ZrNb2MoN4 (Cm)

The starting structure is that of MoN (P6_3/mmc), with 1/2 of the Mo replaced by Nb and 1/4 of the Mo replaced by Zr in one ordered arrangement.

VASP relaxed the cell in r2SCAN, with PBE PAW potentials (N, Zr_sv, Nb_sv, Mo_sv), a 520 eV cutoff, Gaussian smearing of 0.1 eV. A copy was also relaxed with PBE (VASP) and the machine-learned potential PET-OMat-S.

Computing times, on virtual CPUs of a shared server
Method | k-points | One run
r2SCAN (VASP) | 13×8×13 | not given
r2SCAN (GPAW) | 13×8×13 | 33 min on 8 CPUs
PBE (VASP) | 13×8×13 | not given
LAK (VASP) | 13×8×13 | not given
PET-OMat-S | n/a | under 1 s on 1 CPU
One run is the wall time to compute the 8-atom cell from scratch, at fixed geometry with those k-points, plus any analysis of its bands, orbitals and charges, which differs between methods.

The density of states is a broadened average over interpolated bands, and can be 20% or more from the value at the Fermi level itself.

{"space_group": "Cm (No. 8)", "abc_angstrom": [12.603, 2.994, 5.095], "angles": [90, 113.3, 90], "sites": [["N", "2a", 0.1179, 0, 0.4525], ["N", "2a", 0.8759, 0, 0.531], ["N", "2a", 0.6253, 0, 0.9709], ["N", "2a", 0.3816, 0, 0.0485], ["Zr", "2a", 0.7487, 0, 0.7478], ["Nb", "2a", 0.0011, 0, 0.9767], ["Nb", "2a", 0.2508, 0, 0.2523], ["Mo", "2a", 0.4987, 0, 0.5203]]}

Formation energy (eV/atom): r2SCAN gives −1.106, PBE gives −0.948, PET-OMat-S gives −0.919
Volume per atom (Å³): r2SCAN gives 11.04, PBE gives 11.06, PET-OMat-S gives 11.19
Bulk modulus (GPa): PET-OMat-S gives 276
Density of states at E_F (states/eV per atom): r2SCAN gives 0.26, PBE gives 0.32

It has no band gap in r2SCAN, and the states at the Fermi level are mainly Nb d and Mo d.

At 0 K, PET-OMat-S finds it unstable, with imaginary vibration in a supercell of 32 atoms (down to 89i cm⁻¹).